Relaxed structures: Ba2PbAs2

Films of Ba2PbAs2 with (100) faces were cut to different thicknesses. Each has the bulk's composition, and bare surfaces. Indices refer to the conventional cell of the ordered crystal (Cmc21). The in-plane lattice was held at the bulk's, and all atoms relaxed.

Ba2PbAs2 (Cmc21), relaxed in PBEsol (VASP):
{"group": "Cmc2_1", "cell": {"a": 4.471, "b": 20.643, "c": 7.213}, "sites": [["As", "4a", 0, 0.079, 0.9331], ["As", "4a", 0, 0.3143, 0.9682], ["Ba", "4a", 0, 0.3022, 0.433], ["Ba", "4a", 0, 0.4665, 0.7415], ["Pb", "4a", 0, 0.1066, 0.5582]]}

The (100) surface of Ba2PbAs2 (Cmc21), 4.5 Å film, relaxed in PBEsol (VASP):
20
Lattice="7.2131 0 0 0 20.6423 0 0 0 15.2364" pbc="T T F"
Ba 1.486 1.735 5.224
Ba 5.092 18.908 5.224
As 4.313 1 6.354
As 0.706 19.642 6.354
Pb 2.961 9.546 7.105
Pb 6.568 11.096 7.105
Ba 0.683 6.513 7.292
Ba 4.289 14.13 7.292
As 0.41 3.387 7.574
As 4.017 17.255 7.574
As 4.017 6.934 7.663
As 0.41 13.709 7.663
Ba 4.289 3.808 7.945
Ba 0.683 16.834 7.945
Pb 6.568 0.775 8.132
Pb 2.961 19.868 8.132
As 0.706 9.321 8.882
As 4.313 11.321 8.882
Ba 5.092 8.587 10.013
Ba 1.486 12.056 10.013

The (100) surface of Ba2PbAs2 (Cmc21), 6.7 Å film, relaxed in PBEsol (VASP):
30
Lattice="7.2131 0 0 0 20.6423 0 0 0 17.4729" pbc="T T F"
Pb 3.074 8.947 5.871
Pb 6.68 11.695 5.871
As 0.203 3.491 6.354
As 3.81 17.152 6.354
As 0.439 9.142 6.527
As 4.046 11.501 6.527
Ba 4.233 4.4 6.6
Ba 0.627 16.243 6.6
Ba 1.817 0.656 6.787
Ba 5.424 19.986 6.787
As 4.054 1.847 8.736
Pb 6.835 2.336 8.736
Ba 0.669 6.397 8.736
As 3.89 6.636 8.736
Ba 5.398 9.427 8.736
Ba 1.792 11.215 8.736
As 0.284 14.007 8.736
Ba 4.276 14.245 8.736
Pb 3.228 18.306 8.736
As 0.447 18.795 8.736
Ba 1.817 0.656 10.686
Ba 5.424 19.986 10.686
Ba 4.233 4.4 10.873
As 0.439 9.142 10.946
As 4.046 11.501 10.946
Ba 0.627 16.243 10.873
As 0.203 3.491 11.119
As 3.81 17.152 11.119
Pb 3.074 8.947 11.602
Pb 6.68 11.695 11.602

The (100) surface of Ba2PbAs2 (Cmc21), 8.9 Å film, relaxed in PBEsol (VASP):
40
Lattice="7.2131 0 0 0 20.6423 0 0 0 19.7093" pbc="T T F"
Ba 1.61 1.188 6.118
Ba 5.216 19.455 6.118
As 0.278 4.156 6.296
As 3.884 16.486 6.296
Ba 4.222 4.67 6.467
Ba 0.615 15.973 6.467
Pb 3.135 8.826 6.587
Pb 6.741 11.817 6.587
As 0.468 9.249 7.317
As 4.075 11.394 7.317
As 4.14 1.721 7.784
As 0.534 18.922 7.784
Pb 6.777 2.468 8.339
Pb 3.171 18.175 8.339
Ba 0.525 6.298 8.765
As 3.843 6.808 8.822
As 0.236 13.834 8.822
Ba 4.132 14.344 8.765
Ba 5.528 9.662 9.579
Ba 1.922 10.98 9.579
Ba 1.922 0.659 10.131
Ba 5.528 19.984 10.131
As 0.236 3.513 10.888
Ba 4.132 4.023 10.945
Ba 0.525 16.619 10.945
As 3.843 17.129 10.888
Pb 3.171 7.854 11.37
Pb 6.777 12.789 11.37
As 0.534 8.6 11.925
As 4.14 12.042 11.925
As 4.075 1.073 12.392
As 0.468 19.57 12.392
Pb 6.741 1.496 13.122
Pb 3.135 19.147 13.122
Ba 0.615 5.652 13.243
Ba 4.222 14.991 13.243
As 3.884 6.165 13.413
As 0.278 14.477 13.413
Ba 5.216 9.134 13.591
Ba 1.61 11.509 13.591
